Relaxed structures: Ru2Nb3N5

Hydrostatic pressure was applied to Ru2Nb3N5. The atoms and the lattice relaxed at each pressure.

Ru2Nb3N5 (R-3m), unstable to distortion according to a learned potential, relaxed in PBE:
{"group": "R-3m", "cell": {"a": 3.202, "c": 35.29}, "sites": [["N", "3b", 0, 0, 0.5], ["N", "6c", 0, 0, 0.0981], ["N", "6c", 0, 0, 0.299], ["Nb", "3a", 0, 0, 0], ["Nb", "6c", 0, 0, 0.1996], ["Ru", "6c", 0, 0, 0.3943]]}

Ru2Nb3N5 (R-3m), at 3 GPa, relaxed in PBE:
{"group": "R-3m", "cell": {"a": 3.197, "c": 34.982}, "sites": [["N", "3b", 0, 0, 0.5], ["N", "6c", 0, 0, 0.0976], ["N", "6c", 0, 0, 0.2991], ["Nb", "3a", 0, 0, 0], ["Nb", "6c", 0, 0, 0.1997], ["Ru", "6c", 0, 0, 0.3947]]}

Ru2Nb3N5 (R-3m), at 6 GPa, relaxed in PBE:
{"group": "R-3m", "cell": {"a": 3.192, "c": 34.709}, "sites": [["N", "3b", 0, 0, 0.5], ["N", "6c", 0, 0, 0.0972], ["N", "6c", 0, 0, 0.2991], ["Nb", "3a", 0, 0, 0], ["Nb", "6c", 0, 0, 0.1998], ["Ru", "6c", 0, 0, 0.395]]}

Ru2Nb3N5 (R-3m), at 9 GPa, relaxed in PBE:
{"group": "R-3m", "cell": {"a": 3.188, "c": 34.443}, "sites": [["N", "3b", 0, 0, 0.5], ["N", "6c", 0, 0, 0.0968], ["N", "6c", 0, 0, 0.2992], ["Nb", "3a", 0, 0, 0], ["Nb", "6c", 0, 0, 0.2], ["Ru", "6c", 0, 0, 0.3955]]}

Ru2Nb3N5 (R-3m), at 12 GPa, relaxed in PBE:
{"group": "R-3m", "cell": {"a": 3.182, "c": 34.238}, "sites": [["N", "3b", 0, 0, 0.5], ["N", "6c", 0, 0, 0.0965], ["N", "6c", 0, 0, 0.2992], ["Nb", "3a", 0, 0, 0], ["Nb", "6c", 0, 0, 0.2001], ["Ru", "6c", 0, 0, 0.3958]]}

Ru2Nb3N5 (R-3m), at 12 GPa, relaxed in r2SCAN:
{"group": "R-3m", "cell": {"a": 3.172, "c": 34.28}, "sites": [["N", "3b", 0, 0, 0.5], ["N", "6c", 0, 0, 0.0968], ["N", "6c", 0, 0, 0.2997], ["Nb", "3a", 0, 0, 0], ["Nb", "6c", 0, 0, 0.1997], ["Ru", "6c", 0, 0, 0.3953]]}
